Relaxed structures: Mg7ZnO8

In Mg7ZnO8, one O atom in 16 (site 2 of 4) was replaced by N, F or Cl. All runs used one cell of 32 atoms, in which the atoms and the lattice relaxed.

Mg7ZnO8 (Cmmm), relaxed in LDA (VASP):
{"group": "Cmmm", "cell": {"a": 5.898, "b": 11.793, "c": 4.169}, "sites": [["Mg", "2c", 0, 0.5, 0.5], ["Mg", "4j", 0, 0.2482, 0.5], ["Mg", "8p", 0.2497, 0.375, 0], ["O", "2a", 0, 0, 0], ["O", "2b", 0, 0.5, 0], ["O", "4i", 0, 0.2491, 0], ["O", "8q", 0.2463, 0.3735, 0.5], ["Zn", "2d", 0, 0, 0.5]]}

N substituting for O (site 2 of 4) in Mg7ZnO8 (Cmmm), 1 in 16, spin-polarized, relaxed in LDA (VASP):
{"group": "C2/m", "cell": {"a": 11.848, "b": 8.301, "c": 6.619, "beta": 116.58}, "sites": [["Mg", "4e", 0.25, 0.25, 0], ["Mg", "4i", 0.0624, 0.5, 0.7502], ["Mg", "4i", 0.0634, 0, 0.7505], ["Mg", "4i", 0.1871, 0.5, 0.2485], ["Mg", "4i", 0.1883, 0, 0.2507], ["Mg", "8j", 0.124, 0.2494, 0.4963], ["N", "2a", 0, 0, 0], ["O", "2b", 0, 0.5, 0], ["O", "4i", 0.1245, 0.5, 0.4981], ["O", "4i", 0.1262, 0, 0.5041], ["O", "4i", 0.247, 0.5, 0.9986], ["O", "8j", 0.0633, 0.2511, 0.7471], ["O", "8j", 0.1897, 0.2508, 0.2529], ["Zn", "4g", 0, 0.2441, 0]]}

F substituting for O (site 2 of 4) in Mg7ZnO8 (Cmmm), 1 in 16, relaxed in LDA (VASP):
{"group": "C2/m", "cell": {"a": 11.91, "b": 8.429, "c": 6.649, "beta": 116.56}, "sites": [["F", "2a", 0, 0, 0], ["Mg", "4e", 0.25, 0.25, 0], ["Mg", "4i", 0.063, 0.5, 0.7479], ["Mg", "4i", 0.0659, 0, 0.7421], ["Mg", "4i", 0.1884, 0.5, 0.2506], ["Mg", "4i", 0.1954, 0, 0.2593], ["Mg", "8j", 0.1229, 0.2497, 0.4916], ["O", "2b", 0, 0.5, 0], ["O", "4i", 0.1228, 0.5, 0.4942], ["O", "4i", 0.1233, 0, 0.4911], ["O", "4i", 0.2488, 0, 0], ["O", "8j", 0.0648, 0.2484, 0.745], ["O", "8j", 0.1925, 0.2492, 0.2552], ["Zn", "4g", 0, 0.2626, 0]]}

Cl substituting for O (site 2 of 4) in Mg7ZnO8 (Cmmm), 1 in 16, relaxed in LDA (VASP):
{"group": "C2/m", "cell": {"a": 12.12, "b": 8.466, "c": 6.755, "beta": 116.61}, "sites": [["Cl", "2a", 0, 0, 0], ["Mg", "4e", 0.25, 0.25, 0], ["Mg", "4i", 0.063, 0.5, 0.7458], ["Mg", "4i", 0.0734, 0, 0.7304], ["Mg", "4i", 0.1875, 0.5, 0.2486], ["Mg", "4i", 0.2085, 0, 0.2757], ["Mg", "8j", 0.1215, 0.2484, 0.4861], ["O", "2b", 0, 0.5, 0], ["O", "4i", 0.1192, 0.5, 0.487], ["O", "4i", 0.1254, 0, 0.4902], ["O", "4i", 0.2479, 0.5, 0.9981], ["O", "8j", 0.0666, 0.2478, 0.7403], ["O", "8j", 0.196, 0.2494, 0.2595], ["Zn", "4g", 0, 0.2714, 0]]}
